Crystal record: TbMnBC (Pnma)

The starting structure is that of HoMoC2 (Pnma), with Ho replaced by Tb, Mo replaced by Mn, and the C on one of its sites replaced by B.

Method
VASP relaxed the atoms and the lattice in PBE, with PBE PAW potentials (B, C, Mn_pv, Tb_3), a 520 eV cutoff, Gaussian smearing of 0.1 eV and 5×7×3 k-points along the computed cell's own vectors. The spins are collinear and spin–orbit coupling is left out, so no moment has an orbital part. An atom's moment is the part within a sphere round it, so the atoms' moments needn't add up to the cell's.

Computing times, on virtual CPUs of a shared server
Method | k-points | Work | Runs | Total CPU time
PBE (VASP) | 5×7×3 | 1 cell of 16 atoms, relaxed | 5 | 63 min
A total includes any relaxation, mostly from another method's geometry, and further runs for band edges, spin states, other properties or references, whose cells and meshes can differ.

The 4f electrons of Tb are frozen in the core, as in Tb³⁺, so no computed moment includes theirs. By Hund's rules the free ion has 9 μB, from spin and orbit together, and a crystal's field can lower that. The PBE formation energy is against the pure elements, each relaxed by the same method, and has no fitted corrections. In a test on known compounds, such values lay typically 0.05 eV per atom from measured enthalpies, and over 0.18 in one case of ten. It doesn't show whether the crystal is stable against other compounds.

Structure
The crystal is orthorhombic, Pnma (No. 62), with a = 5.291 Å, b = 3.658 Å, c = 10.053 Å. These and the sites are of the conventional cell, and the computed one has 16 atoms.

Element | Site | Position | Spin moment in PBE, without the 4f electrons of Tb (μB)
B | 4c | 0.1438, 1/4, 0.7487 | 0.00
C | 4c | 0.1908, 1/4, 0.4683 | 0.00
Mn | 4c | 0.0835, 3/4, 0.4017 | 0.00
Tb | 4c | 0.1015, 1/4, 0.1335 | 0.00

Results
Net spin moment of the 16-atom cell, without the 4f electrons of Tb: PBE gives 0.00 μB
Formation energy: PBE gives −0.078 eV/atom
Volume: PBE gives 12.16 Å³ per atom

In PBE the state given has no atom with a moment of 0.1 μB or more, and no gap or one of under 0.1 eV. Its spins started with sizes of 4 μB on Mn. The crystal was first relaxed from a start with parallel spins, and two other patterns of signs were then tried at that geometry. Both ended with much the same moments as the first. An order that wasn't tried may lie lower. The relaxation kept the symmetry of the atoms and their starting spins. Any distortions of under 0.02 Å were then averaged out.